Computed properties of AuCu4Pd (F-43m)

AuCu4Pd was derived from AuCu4In (F-43m) by replacing In by Pd.

Structure relaxed by r2SCAN in our DFT code. Relaxed separately: the hybrid HSE06 (our DFT code), PBEsol (our DFT code) and the machine-learned potential PET-OMat-S.

Computing times, on virtual CPUs of a shared AMD EPYC server
Method | k-points | One run
r2SCAN (our DFT code) | 9×9×9 | 32 s on 1 CPU
PBEsol (our DFT code) | 9×9×9 | 18 s on 1 CPU
r2SCAN+SOC (our DFT code) | 9×9×9 | 56 s on 1 CPU
TM (VASP) | 9×9×9 | not given
HSE06 (our DFT code) | 7×7×7 | 48 s on 4 CPUs
PET-OMat-S | n/a | under 1 s on 1 CPU
One run is the wall time to compute the 6-atom cell from scratch, at fixed geometry with those k-points, plus any analysis of its bands, orbitals and charges, which differs between methods.

HSE06 tends to make a metal's bands too wide and its moments too large, so a GGA is often nearer to measurement. The density of states is a broadened average over interpolated bands, and can be 20% or more from the value at the Fermi level itself.

The crystal is cubic (F-43m). Its primitive cell in JSON:
{"lattice_angstrom": [[0.0, 3.394, 3.394], [3.394, 0.0, 3.394], [3.394, 3.394, 0.0]], "species": ["Cu", "Cu", "Cu", "Cu", "Pd", "Au"], "fractional": [[0.3751, 0.8746, 0.3751], [0.3751, 0.3751, 0.8746], [0.3751, 0.3751, 0.3751], [0.8746, 0.3751, 0.3751], [0.75, 0.75, 0.75], [0.0, 0.0, 0.0]]}

At 0 K, r2SCAN finds no imaginary vibration at the zone centre.

Formation energy (eV/atom): r2SCAN gives −0.034, HSE06 gives −0.068, PBEsol gives −0.025, PET-OMat-S gives −0.041
Volume per atom (Å³): r2SCAN gives 13.03, HSE06 gives 13.40, PBEsol gives 12.81, PET-OMat-S gives 13.40
Bulk modulus (GPa): HSE06 gives 137, PBEsol gives 173, PET-OMat-S gives 141
Density of states at E_F (states/eV per atom): r2SCAN gives 0.42, HSE06 gives 0.30, PBEsol gives 0.44
Shear modulus (GPa): HSE06 gives 56, PBEsol gives 56, PET-OMat-S gives 44
Debye temperature from elasticity (K): HSE06 gives 309, PBEsol gives 308, PET-OMat-S gives 277
Highest phonon at Γ (cm⁻¹): r2SCAN gives 356, HSE06 gives 336, PBEsol gives 368, PET-OMat-S gives 347

It has no band gap in r2SCAN. It has none in HSE06 either.